Relaxed structures: GaPO4

A uniaxial stress strained GaPO4 along [11-20]. Positive strain is tensile. The atoms and the rest of the lattice relaxed, so that the only stress is the imposed one.

GaPO4 (P3121), -0.5% uniaxial strain along [11-20], relaxed in PBE (VASP):
{"group": "C2", "cell": {"a": 8.687, "b": 4.985, "c": 11.267, "beta": 90.05}, "sites": [["Ga", "2b", 0, 0.4595, 0.5], ["Ga", "4c", 0.2305, 0.7697, 0.1665], ["O", "4c", 0.0486, 0.64, 0.1057], ["O", "4c", 0.0729, 0.6604, 0.6259], ["O", "4c", 0.1331, 0.2765, 0.9593], ["O", "4c", 0.1554, 0.2504, 0.4389], ["O", "4c", 0.2047, 0.1096, 0.2267], ["O", "4c", 0.2064, 0.0636, 0.7061], ["P", "2a", 0, 0.4608, 0], ["P", "4c", 0.231, 0.7696, 0.6665]]}

GaPO4 (P3121), -1% uniaxial strain along [11-20], relaxed in PBE (VASP):
{"group": "C2", "cell": {"a": 8.697, "b": 4.96, "c": 11.277, "beta": 90.09}, "sites": [["Ga", "2b", 0, 0.4585, 0.5], ["Ga", "4c", 0.2307, 0.7697, 0.1663], ["O", "4c", 0.0488, 0.6398, 0.1056], ["O", "4c", 0.0732, 0.6603, 0.6257], ["O", "4c", 0.1328, 0.2745, 0.9591], ["O", "4c", 0.1551, 0.2487, 0.4386], ["O", "4c", 0.2052, 0.1117, 0.2261], ["O", "4c", 0.2069, 0.0662, 0.7051], ["P", "2a", 0, 0.4597, 0], ["P", "4c", 0.2311, 0.7701, 0.6663]]}

GaPO4 (P3121), -1.5% uniaxial strain along [11-20], relaxed in PBE (VASP):
{"group": "C2", "cell": {"a": 8.707, "b": 4.935, "c": 11.288, "beta": 90.12}, "sites": [["Ga", "2b", 0, 0.4576, 0.5], ["Ga", "4c", 0.2308, 0.7697, 0.1661], ["O", "4c", 0.0491, 0.6396, 0.1054], ["O", "4c", 0.0735, 0.6603, 0.6256], ["O", "4c", 0.1325, 0.2723, 0.9589], ["O", "4c", 0.1547, 0.2469, 0.4382], ["O", "4c", 0.2057, 0.1137, 0.2255], ["O", "4c", 0.2074, 0.0689, 0.7041], ["P", "2a", 0, 0.4586, 0], ["P", "4c", 0.2312, 0.7706, 0.6661]]}

GaPO4 (P3121), -1.5% uniaxial strain along [11-20], other dimensions held, relaxed in PBE (VASP):
{"group": "C2", "cell": {"a": 8.677, "b": 4.935, "c": 11.256, "beta": 90.0}, "sites": [["Ga", "2b", 0, 0.5423, 0.5], ["Ga", "4c", 0.23, 0.23, 0.8338], ["O", "4c", 0.0476, 0.3609, 0.8939], ["O", "4c", 0.0721, 0.3398, 0.3736], ["O", "4c", 0.1336, 0.728, 0.0402], ["O", "4c", 0.1558, 0.7532, 0.5609], ["O", "4c", 0.2053, 0.8858, 0.7746], ["O", "4c", 0.2067, 0.9309, 0.2958], ["P", "2a", 0, 0.5419, 0], ["P", "4c", 0.2305, 0.2292, 0.3338]]}
